Relaxed structures: CdTe

In CdTe, one Te atom in 18 was replaced by As or Bi. All runs used one cell of 36 atoms, in which the atoms and the lattice relaxed.

CdTe (P3m1), relaxed in PBEsol (VASP):
{"group": "P3m1", "cell": {"a": 4.586, "c": 7.519}, "sites": [["Cd", "1a", 0, 0, 0.0004], ["Cd", "1c", "2/3", "1/3", 0.5002], ["Te", "1a", 0, 0, 0.3748], ["Te", "1c", "2/3", "1/3", 0.8747]]}

As substituting for Te in CdTe (P3m1), 1 in 18, relaxed in PBEsol (VASP):
{"group": "R3m", "cell": {"a": 13.686, "c": 22.484}, "sites": [["As", "3a", 0, 0, 0.2358], ["Cd", "3a", 0, 0, 0.1212], ["Cd", "3a", 0, 0, 0.4447], ["Cd", "3a", 0, 0, 0.7772], ["Cd", "9b", 0.1023, 0.2046, 0.2751], ["Cd", "9b", 0.1102, 0.5551, 0.2782], ["Cd", "9b", 0.1102, 0.5551, 0.6107], ["Cd", "18c", 0.0022, 0.334, 0.1115], ["Te", "3a", 0, 0, 0.5697], ["Te", "3a", 0, 0, 0.9022], ["Te", "9b", 0.1094, 0.2188, 0.0692], ["Te", "9b", 0.11, 0.555, 0.403], ["Te", "9b", 0.111, 0.2219, 0.4012], ["Te", "18c", 0.0014, 0.3365, 0.9031]]}

Bi substituting for Te in CdTe (P3m1), 1 in 18, spin-polarized, relaxed in PBEsol (VASP):
{"group": "R3m", "cell": {"a": 13.729, "c": 22.712}, "sites": [["Bi", "3a", 0, 0, 0.9001], ["Cd", "3a", 0, 0, 0.1123], ["Cd", "3a", 0, 0, 0.4443], ["Cd", "3a", 0, 0, 0.7766], ["Cd", "9b", 0.1099, 0.5549, 0.2762], ["Cd", "9b", 0.1101, 0.2202, 0.9475], ["Cd", "9b", 0.1105, 0.5552, 0.9451], ["Cd", "18c", 0.0007, 0.3317, 0.7783], ["Te", "3a", 0, 0, 0.2366], ["Te", "3a", 0, 0, 0.5684], ["Te", "9b", 0.11, 0.555, 0.7379], ["Te", "9b", 0.1105, 0.5552, 0.0692], ["Te", "9b", 0.1107, 0.5554, 0.4], ["Te", "18c", 0, 0.3349, 0.569]]}
